Relaxed structures: Sc3RhAl3Sn2

In Sc3RhAl3Sn2, every Sc atom was replaced by Ti, Zr or La. Each began in the structure of Sc3RhAl3Sn2, and the atoms and the lattice relaxed within its symmetry.

Sc3RhAl3Sn2 (P-62m), relaxed in LDA (VASP):
{"group": "P-62m", "cell": {"a": 6.902, "c": 4.072}, "sites": [["Al", "3g", 0, 0.2265, 0.5], ["Rh", "1a", 0, 0, 0], ["Sc", "3f", 0, 0.6059, 0], ["Sn", "2d", "1/3", "2/3", 0.5]]}

Sc3RhAl3Sn2 (P-62m), relaxed in r2SCAN+D3(BJ) (our DFT code):
{"group": "P-62m", "cell": {"a": 6.933, "c": 4.131}, "sites": [["Al", "3g", 0, 0.2255, 0.5], ["Rh", "1a", 0, 0, 0], ["Sc", "3f", 0, 0.6048, 0], ["Sn", "2d", "1/3", "2/3", 0.5]]}

Ti3RhAl3Sn2 (P-62m), relaxed in PBEsol (our DFT code):
{"group": "P-62m", "cell": {"a": 6.874, "c": 3.821}, "sites": [["Al", "3g", 0, 0.2351, 0.5], ["Rh", "1a", 0, 0, 0], ["Sn", "2d", "1/3", "2/3", 0.5], ["Ti", "3f", 0, 0.616, 0]]}

Ti3RhAl3Sn2 (P-62m), relaxed in LDA (VASP):
{"group": "P-62m", "cell": {"a": 6.845, "c": 3.783}, "sites": [["Al", "3g", 0, 0.2354, 0.5], ["Rh", "1a", 0, 0, 0], ["Sn", "2d", "1/3", "2/3", 0.5], ["Ti", "3f", 0, 0.617, 0]]}

Ti3RhAl3Sn2 (P-62m), relaxed in r2SCAN+D3(BJ) (our DFT code):
{"group": "P-62m", "cell": {"a": 6.848, "c": 3.842}, "sites": [["Al", "3g", 0, 0.2339, 0.5], ["Rh", "1a", 0, 0, 0], ["Sn", "2d", "1/3", "2/3", 0.5], ["Ti", "3f", 0, 0.6148, 0]]}

Zr3RhAl3Sn2 (P-62m), relaxed in PBEsol (our DFT code):
{"group": "P-62m", "cell": {"a": 7.002, "c": 4.024}, "sites": [["Al", "3g", 0, 0.2291, 0.5], ["Rh", "1a", 0, 0, 0], ["Sn", "2d", "1/3", "2/3", 0.5], ["Zr", "3f", 0, 0.6111, 0]]}

Zr3RhAl3Sn2 (P-62m), relaxed in LDA (VASP):
{"group": "P-62m", "cell": {"a": 6.974, "c": 3.997}, "sites": [["Al", "3g", 0, 0.2289, 0.5], ["Rh", "1a", 0, 0, 0], ["Sn", "2d", "1/3", "2/3", 0.5], ["Zr", "3f", 0, 0.6117, 0]]}

Zr3RhAl3Sn2 (P-62m), relaxed in r2SCAN+D3(BJ) (our DFT code):
{"group": "P-62m", "cell": {"a": 6.994, "c": 4.049}, "sites": [["Al", "3g", 0, 0.228, 0.5], ["Rh", "1a", 0, 0, 0], ["Sn", "2d", "1/3", "2/3", 0.5], ["Zr", "3f", 0, 0.6104, 0]]}

La3RhAl3Sn2 (P-62m), relaxed in LDA (VASP):
{"group": "P-62m", "cell": {"a": 7.389, "c": 4.46}, "sites": [["Al", "3g", 0, 0.2153, 0.5], ["La", "3f", 0, 0.6064, 0], ["Rh", "1a", 0, 0, 0], ["Sn", "2d", "1/3", "2/3", 0.5]]}

La3RhAl3Sn2 (P-62m), relaxed in r2SCAN+D3(BJ) (our DFT code):
{"group": "P-62m", "cell": {"a": 7.478, "c": 4.525}, "sites": [["Al", "3g", 0, 0.2129, 0.5], ["La", "3f", 0, 0.6059, 0], ["Rh", "1a", 0, 0, 0], ["Sn", "2d", "1/3", "2/3", 0.5]]}

Ti3RhAl3Sn2 (P-62m), held on the lattice of Sc3RhAl3Sn2, spin-polarized, relaxed in r2SCAN (our DFT code):
{"group": "P-62m", "cell": {"a": 6.977, "c": 4.152}, "sites": [["Al", "3g", 0, 0.2271, 0.5], ["Rh", "1a", 0, 0, 0], ["Sn", "2d", "1/3", "2/3", 0.5], ["Ti", "3f", 0, 0.6166, 0]]}

Ti3RhAl3Sn2 (P-62m), held on the lattice of Sc3RhAl3Sn2, spin-polarized, relaxed in PBEsol (our DFT code):
{"group": "P-62m", "cell": {"a": 6.941, "c": 4.11}, "sites": [["Al", "3g", 0, 0.2291, 0.5], ["Rh", "1a", 0, 0, 0], ["Sn", "2d", "1/3", "2/3", 0.5], ["Ti", "3f", 0, 0.6201, 0]]}

Ti3RhAl3Sn2 (P-62m), held on the lattice of Sc3RhAl3Sn2, spin-polarized, relaxed in LDA (VASP) (doubtful):
{"group": "P-62m", "cell": {"a": 6.902, "c": 4.072}, "sites": [["Al", "3g", 0, 0.2292, 0.5], ["Rh", "1a", 0, 0, 0], ["Sn", "2d", "1/3", "2/3", 0.5], ["Ti", "3f", 0, 0.6214, 0]]}

Ti3RhAl3Sn2 (P-62m), held on the lattice of Sc3RhAl3Sn2, spin-polarized, relaxed in r2SCAN+D3(BJ) (our DFT code):
{"group": "P-62m", "cell": {"a": 6.933, "c": 4.131}, "sites": [["Al", "3g", 0, 0.2277, 0.5], ["Rh", "1a", 0, 0, 0], ["Sn", "2d", "1/3", "2/3", 0.5], ["Ti", "3f", 0, 0.6143, 0]]}
